Relaxed structures: Ca3WO6

A uniaxial stress strained Ca3WO6 along [100]. Positive strain is tensile. The atoms and the rest of the lattice relaxed, so that the only stress is the imposed one.

Ca3WO6 (P21/c), relaxed in r2SCAN (VASP):
{"group": "P2_1/c", "cell": {"a": 5.545, "b": 5.834, "c": 9.719, "beta": 124.48}, "sites": [["Ca", "2a", 0, 0, 0], ["Ca", "4e", 0.2264, 0.559, 0.2433], ["O", "4e", 0.1659, 0.6757, 0.9496], ["O", "4e", 0.2606, 0.2251, 0.9279], ["O", "4e", 0.391, 0.5545, 0.7752], ["W", "2d", 0.5, 0, 0.5]]}

Ca3WO6 (P21/c), relaxed in PBEsol (VASP):
{"group": "P2_1/c", "cell": {"a": 5.511, "b": 5.806, "c": 9.669, "beta": 124.45}, "sites": [["Ca", "2a", 0, 0, 0], ["Ca", "4e", 0.2255, 0.5588, 0.2425], ["O", "4e", 0.1638, 0.6761, 0.9492], ["O", "4e", 0.2586, 0.2242, 0.9264], ["O", "4e", 0.3918, 0.5559, 0.7745], ["W", "2d", 0.5, 0, 0.5]]}

Ca3WO6 (P21/c), -1.2% uniaxial strain along [100], relaxed in r2SCAN (VASP):
{"group": "P2_1/c", "cell": {"a": 5.478, "b": 5.857, "c": 9.701, "beta": 124.08}, "sites": [["Ca", "2a", 0, 0, 0], ["Ca", "4e", 0.2249, 0.561, 0.243], ["O", "4e", 0.163, 0.6743, 0.9502], ["O", "4e", 0.2609, 0.2252, 0.9275], ["O", "4e", 0.3908, 0.555, 0.7754], ["W", "2d", 0.5, 0, 0.5]]}

Ca3WO6 (P21/c), -1.2% uniaxial strain along [100], relaxed in PBEsol (VASP):
{"group": "P2_1/c", "cell": {"a": 5.445, "b": 5.829, "c": 9.652, "beta": 124.05}, "sites": [["Ca", "2a", 0, 0, 0], ["Ca", "4e", 0.2241, 0.5607, 0.2421], ["O", "4e", 0.161, 0.6746, 0.95], ["O", "4e", 0.2589, 0.2244, 0.9259], ["O", "4e", 0.3915, 0.5565, 0.7747], ["W", "2d", 0.5, 0, 0.5]]}

Ca3WO6 (P21/c), +1.2% uniaxial strain along [100], relaxed in r2SCAN (VASP):
{"group": "P2_1/c", "cell": {"a": 5.611, "b": 5.81, "c": 9.741, "beta": 124.88}, "sites": [["Ca", "2a", 0, 0, 0], ["Ca", "4e", 0.2281, 0.5571, 0.244], ["O", "4e", 0.1684, 0.6771, 0.9487], ["O", "4e", 0.2609, 0.2247, 0.9287], ["O", "4e", 0.3911, 0.5535, 0.7749], ["W", "2d", 0.5, 0, 0.5]]}

Ca3WO6 (P21/c), +1.2% uniaxial strain along [100], relaxed in PBEsol (VASP):
{"group": "P2_1/c", "cell": {"a": 5.577, "b": 5.781, "c": 9.692, "beta": 124.86}, "sites": [["Ca", "2a", 0, 0, 0], ["Ca", "4e", 0.2271, 0.5569, 0.2432], ["O", "4e", 0.1664, 0.6775, 0.9482], ["O", "4e", 0.2587, 0.2239, 0.9271], ["O", "4e", 0.392, 0.555, 0.7743], ["W", "2d", 0.5, 0, 0.5]]}

Ca3WO6 (P21/c), +2.4% uniaxial strain along [100], relaxed in r2SCAN (VASP):
{"group": "P2_1/c", "cell": {"a": 5.678, "b": 5.786, "c": 9.767, "beta": 125.28}, "sites": [["Ca", "2a", 0, 0, 0], ["Ca", "4e", 0.2302, 0.5552, 0.2449], ["O", "4e", 0.1706, 0.6783, 0.9476], ["O", "4e", 0.2618, 0.2241, 0.9298], ["O", "4e", 0.3908, 0.5523, 0.7746], ["W", "2d", 0.5, 0, 0.5]]}

Ca3WO6 (P21/c), +2.4% uniaxial strain along [100], relaxed in PBEsol (VASP):
{"group": "P2_1/c", "cell": {"a": 5.643, "b": 5.756, "c": 9.72, "beta": 125.28}, "sites": [["Ca", "2a", 0, 0, 0], ["Ca", "4e", 0.2292, 0.555, 0.2444], ["O", "4e", 0.1686, 0.679, 0.947], ["O", "4e", 0.2594, 0.2232, 0.9281], ["O", "4e", 0.3919, 0.5537, 0.774], ["W", "2d", 0.5, 0, 0.5]]}

Ca3WO6 (P21/c), +2.4% uniaxial strain along [100], other dimensions held, relaxed in r2SCAN (VASP):
{"group": "P2_1/c", "cell": {"a": 5.678, "b": 5.834, "c": 9.795, "beta": 125.11}, "sites": [["Ca", "2a", 0, 0, 0], ["Ca", "4e", 0.2291, 0.5553, 0.2439], ["O", "4e", 0.1715, 0.6772, 0.9492], ["O", "4e", 0.2614, 0.2259, 0.9291], ["O", "4e", 0.3904, 0.5536, 0.7752], ["W", "2d", 0.5, 0, 0.5]]}

Ca3WO6 (P21/c), +2.4% uniaxial strain along [100], other dimensions held, relaxed in PBEsol (VASP):
{"group": "P2_1/c", "cell": {"a": 5.643, "b": 5.806, "c": 9.744, "beta": 125.09}, "sites": [["Ca", "2a", 0, 0, 0], ["Ca", "4e", 0.228, 0.555, 0.243], ["O", "4e", 0.1696, 0.6778, 0.9489], ["O", "4e", 0.2589, 0.2251, 0.9272], ["O", "4e", 0.3914, 0.5553, 0.7746], ["W", "2d", 0.5, 0, 0.5]]}
